Relaxed structures: NiCu2Zn3

In NiCu2Zn3, one Cu atom in 12 (site 3 of 3) was replaced by Ag or Pt. All runs used one cell of 36 atoms, in which the atoms and the lattice relaxed.

NiCu2Zn3 (P-3m1), relaxed in r2SCAN+SOC:
{"group": "P-3m1", "cell": {"a": 4.105, "c": 9.978}, "sites": [["Cu", "1a", 0, 0, 0], ["Cu", "1b", 0, 0, 0.5], ["Cu", "2d", "1/3", "2/3", 0.6679], ["Ni", "2d", "1/3", "2/3", 0.1653], ["Zn", "2c", 0, 0, 0.2478], ["Zn", "2d", "1/3", "2/3", 0.4145], ["Zn", "2d", "1/3", "2/3", 0.9165]]}

NiCu2Zn3 (P-3m1), relaxed in HSE06:
{"group": "P-3m1", "cell": {"a": 4.161, "c": 10.083}, "sites": [["Cu", "1a", 0, 0, 0], ["Cu", "1b", 0, 0, 0.5], ["Cu", "2d", "1/3", "2/3", 0.6672], ["Ni", "2d", "1/3", "2/3", 0.1648], ["Zn", "2c", 0, 0, 0.2471], ["Zn", "2d", "1/3", "2/3", 0.4133], ["Zn", "2d", "1/3", "2/3", 0.9162]]}

NiCu2Zn3 (P-3m1), relaxed in HSE12s:
{"group": "P-3m1", "cell": {"a": 4.172, "c": 10.097}, "sites": [["Cu", "1a", 0, 0, 0], ["Cu", "1b", 0, 0, 0.5], ["Cu", "2d", "1/3", "2/3", 0.6669], ["Ni", "2d", "1/3", "2/3", 0.1645], ["Zn", "2c", 0, 0, 0.2466], ["Zn", "2d", "1/3", "2/3", 0.4126], ["Zn", "2d", "1/3", "2/3", 0.916]]}

Ag substituting for Cu (site 3 of 3) in NiCu2Zn3 (P-3m1), 1 in 12, relaxed in r2SCAN:
{"group": "P31m", "cell": {"a": 7.143, "c": 10.031}, "sites": [["Ag", "1a", 0, 0, 0.6652], ["Cu", "2b", "1/3", "2/3", 0.6694], ["Cu", "3c", 0, 0.335, 0.3311], ["Cu", "3c", 0, 0.6668, 0.0013], ["Cu", "3c", 0, 0.6734, 0.4985], ["Ni", "1a", 0, 0, 0.1631], ["Ni", "2b", "1/3", "2/3", 0.1662], ["Ni", "3c", 0, 0.3296, 0.8357], ["Zn", "1a", 0, 0, 0.404], ["Zn", "1a", 0, 0, 0.9225], ["Zn", "2b", "1/3", "2/3", 0.4154], ["Zn", "2b", "1/3", "2/3", 0.9178], ["Zn", "3c", 0, 0.3343, 0.0837], ["Zn", "3c", 0, 0.3466, 0.5826], ["Zn", "3c", 0, 0.6563, 0.7553], ["Zn", "3c", 0, 0.667, 0.2476]]}

Ag substituting for Cu (site 3 of 3) in NiCu2Zn3 (P-3m1), 1 in 12, relaxed in PBEsol:
{"group": "P31m", "cell": {"a": 7.118, "c": 9.996}, "sites": [["Ag", "1a", 0, 0, 0.6648], ["Cu", "2b", "1/3", "2/3", 0.6696], ["Cu", "3c", 0, 0.3353, 0.331], ["Cu", "3c", 0, 0.667, 0.0014], ["Cu", "3c", 0, 0.6738, 0.4987], ["Ni", "1a", 0, 0, 0.1628], ["Ni", "2b", "1/3", "2/3", 0.1665], ["Ni", "3c", 0, 0.3295, 0.8355], ["Zn", "1a", 0, 0, 0.4039], ["Zn", "1a", 0, 0, 0.9219], ["Zn", "2b", "1/3", "2/3", 0.4158], ["Zn", "2b", "1/3", "2/3", 0.9179], ["Zn", "3c", 0, 0.3345, 0.0836], ["Zn", "3c", 0, 0.3467, 0.5826], ["Zn", "3c", 0, 0.6567, 0.7551], ["Zn", "3c", 0, 0.6673, 0.2478]]}

Ag substituting for Cu (site 3 of 3) in NiCu2Zn3 (P-3m1), 1 in 12, relaxed in r2SCAN+SOC:
{"group": "P31m", "cell": {"a": 7.142, "c": 10.032}, "sites": [["Ag", "1a", 0, 0, 0.3348], ["Cu", "2b", "1/3", "2/3", 0.3306], ["Cu", "3c", 0, 0.3352, 0.6689], ["Cu", "3c", 0, 0.6667, 0.9987], ["Cu", "3c", 0, 0.6735, 0.5015], ["Ni", "1a", 0, 0, 0.8369], ["Ni", "2b", "1/3", "2/3", 0.8337], ["Ni", "3c", 0, 0.3294, 0.1643], ["Zn", "1a", 0, 0, 0.0774], ["Zn", "1a", 0, 0, 0.5962], ["Zn", "2b", "1/3", "2/3", 0.0822], ["Zn", "2b", "1/3", "2/3", 0.5846], ["Zn", "3c", 0, 0.3343, 0.9164], ["Zn", "3c", 0, 0.3467, 0.4173], ["Zn", "3c", 0, 0.6563, 0.2446], ["Zn", "3c", 0, 0.6671, 0.7525]]}

Ag substituting for Cu (site 3 of 3) in NiCu2Zn3 (P-3m1), 1 in 12, relaxed in HSE06:
{"group": "P31m", "cell": {"a": 7.238, "c": 10.132}, "sites": [["Ag", "1a", 0, 0, 0.6654], ["Cu", "2b", "1/3", "2/3", 0.6684], ["Cu", "3c", 0, 0.3346, 0.3317], ["Cu", "3c", 0, 0.6664, 0.0014], ["Cu", "3c", 0, 0.6725, 0.4987], ["Ni", "1a", 0, 0, 0.1634], ["Ni", "2b", "1/3", "2/3", 0.1654], ["Ni", "3c", 0, 0.3297, 0.8359], ["Zn", "1a", 0, 0, 0.404], ["Zn", "1a", 0, 0, 0.9224], ["Zn", "2b", "1/3", "2/3", 0.4138], ["Zn", "2b", "1/3", "2/3", 0.9173], ["Zn", "3c", 0, 0.334, 0.0839], ["Zn", "3c", 0, 0.3454, 0.584], ["Zn", "3c", 0, 0.6568, 0.7559], ["Zn", "3c", 0, 0.6666, 0.2469]]}

Ag substituting for Cu (site 3 of 3) in NiCu2Zn3 (P-3m1), 1 in 12, relaxed in HSE12s:
{"group": "P31m", "cell": {"a": 7.258, "c": 10.145}, "sites": [["Ag", "1a", 0, 0, 0.3348], ["Cu", "2b", "1/3", "2/3", 0.3319], ["Cu", "3c", 0, 0.3278, 0.5012], ["Cu", "3c", 0, 0.3337, 0.9986], ["Cu", "3c", 0, 0.6654, 0.668], ["Ni", "1a", 0, 0, 0.8369], ["Ni", "2b", "1/3", "2/3", 0.8349], ["Ni", "3c", 0, 0.67, 0.1639], ["Zn", "1a", 0, 0, 0.0778], ["Zn", "1a", 0, 0, 0.5965], ["Zn", "2b", "1/3", "2/3", 0.0828], ["Zn", "2b", "1/3", "2/3", 0.5871], ["Zn", "3c", 0, 0.3334, 0.7535], ["Zn", "3c", 0, 0.3429, 0.2437], ["Zn", "3c", 0, 0.655, 0.4152], ["Zn", "3c", 0, 0.6661, 0.916]]}

Pt substituting for Cu (site 3 of 3) in NiCu2Zn3 (P-3m1), 1 in 12, relaxed in r2SCAN:
{"group": "P31m", "cell": {"a": 7.129, "c": 10.025}, "sites": [["Cu", "2b", "1/3", "2/3", 0.3294], ["Cu", "3c", 0, 0.3375, 0.6697], ["Cu", "3c", 0, 0.6657, 0.9983], ["Cu", "3c", 0, 0.6727, 0.5], ["Ni", "1a", 0, 0, 0.8391], ["Ni", "2b", "1/3", "2/3", 0.8326], ["Ni", "3c", 0, 0.3335, 0.1657], ["Pt", "1a", 0, 0, 0.3363], ["Zn", "1a", 0, 0, 0.081], ["Zn", "1a", 0, 0, 0.5958], ["Zn", "2b", "1/3", "2/3", 0.0813], ["Zn", "2b", "1/3", "2/3", 0.5838], ["Zn", "3c", 0, 0.3339, 0.9171], ["Zn", "3c", 0, 0.3437, 0.4168], ["Zn", "3c", 0, 0.6615, 0.2449], ["Zn", "3c", 0, 0.6693, 0.7519]]}

Pt substituting for Cu (site 3 of 3) in NiCu2Zn3 (P-3m1), 1 in 12, relaxed in PBEsol:
{"group": "P31m", "cell": {"a": 7.104, "c": 9.993}, "sites": [["Cu", "2b", "1/3", "2/3", 0.3288], ["Cu", "3c", 0, 0.3381, 0.6697], ["Cu", "3c", 0, 0.6664, 0.9983], ["Cu", "3c", 0, 0.6737, 0.4999], ["Ni", "1a", 0, 0, 0.84], ["Ni", "2b", "1/3", "2/3", 0.832], ["Ni", "3c", 0, 0.3332, 0.166], ["Pt", "1a", 0, 0, 0.3373], ["Zn", "1a", 0, 0, 0.0819], ["Zn", "1a", 0, 0, 0.5967], ["Zn", "2b", "1/3", "2/3", 0.0809], ["Zn", "2b", "1/3", "2/3", 0.5831], ["Zn", "3c", 0, 0.3345, 0.9172], ["Zn", "3c", 0, 0.3445, 0.4169], ["Zn", "3c", 0, 0.6616, 0.2449], ["Zn", "3c", 0, 0.6697, 0.7518]]}

Pt substituting for Cu (site 3 of 3) in NiCu2Zn3 (P-3m1), 1 in 12, relaxed in r2SCAN+SOC:
{"group": "P31m", "cell": {"a": 7.126, "c": 10.029}, "sites": [["Cu", "2b", "1/3", "2/3", 0.6705], ["Cu", "3c", 0, 0.3273, 0.5001], ["Cu", "3c", 0, 0.3345, 0.0017], ["Cu", "3c", 0, 0.6625, 0.3302], ["Ni", "1a", 0, 0, 0.1609], ["Ni", "2b", "1/3", "2/3", 0.1674], ["Ni", "3c", 0, 0.6667, 0.8341], ["Pt", "1a", 0, 0, 0.664], ["Zn", "1a", 0, 0, 0.4044], ["Zn", "1a", 0, 0, 0.9191], ["Zn", "2b", "1/3", "2/3", 0.4162], ["Zn", "2b", "1/3", "2/3", 0.9186], ["Zn", "3c", 0, 0.3307, 0.2481], ["Zn", "3c", 0, 0.3386, 0.7552], ["Zn", "3c", 0, 0.6565, 0.5832], ["Zn", "3c", 0, 0.6661, 0.0828]]}

Pt substituting for Cu (site 3 of 3) in NiCu2Zn3 (P-3m1), 1 in 12, relaxed in HSE06:
{"group": "P31m", "cell": {"a": 7.22, "c": 10.125}, "sites": [["Cu", "2b", "1/3", "2/3", 0.3298], ["Cu", "3c", 0, 0.3378, 0.6693], ["Cu", "3c", 0, 0.6648, 0.9984], ["Cu", "3c", 0, 0.6716, 0.4996], ["Ni", "1a", 0, 0, 0.8396], ["Ni", "2b", "1/3", "2/3", 0.8331], ["Ni", "3c", 0, 0.3352, 0.1657], ["Pt", "1a", 0, 0, 0.3367], ["Zn", "1a", 0, 0, 0.0826], ["Zn", "1a", 0, 0, 0.5954], ["Zn", "2b", "1/3", "2/3", 0.0815], ["Zn", "2b", "1/3", "2/3", 0.5851], ["Zn", "3c", 0, 0.3334, 0.9169], ["Zn", "3c", 0, 0.3413, 0.4151], ["Zn", "3c", 0, 0.6642, 0.2445], ["Zn", "3c", 0, 0.6695, 0.7527]]}

Pt substituting for Cu (site 3 of 3) in NiCu2Zn3 (P-3m1), 1 in 12, relaxed in HSE12s:
{"group": "P31m", "cell": {"a": 7.238, "c": 10.139}, "sites": [["Cu", "2b", "1/3", "2/3", 0.6698], ["Cu", "3c", 0, 0.3292, 0.5005], ["Cu", "3c", 0, 0.3354, 0.0015], ["Cu", "3c", 0, 0.6625, 0.3311], ["Ni", "1a", 0, 0, 0.1607], ["Ni", "2b", "1/3", "2/3", 0.1664], ["Ni", "3c", 0, 0.6642, 0.8346], ["Pt", "1a", 0, 0, 0.663], ["Zn", "1a", 0, 0, 0.405], ["Zn", "1a", 0, 0, 0.917], ["Zn", "2b", "1/3", "2/3", 0.4138], ["Zn", "2b", "1/3", "2/3", 0.9183], ["Zn", "3c", 0, 0.3308, 0.2467], ["Zn", "3c", 0, 0.3348, 0.7557], ["Zn", "3c", 0, 0.6598, 0.586], ["Zn", "3c", 0, 0.6668, 0.0831]]}
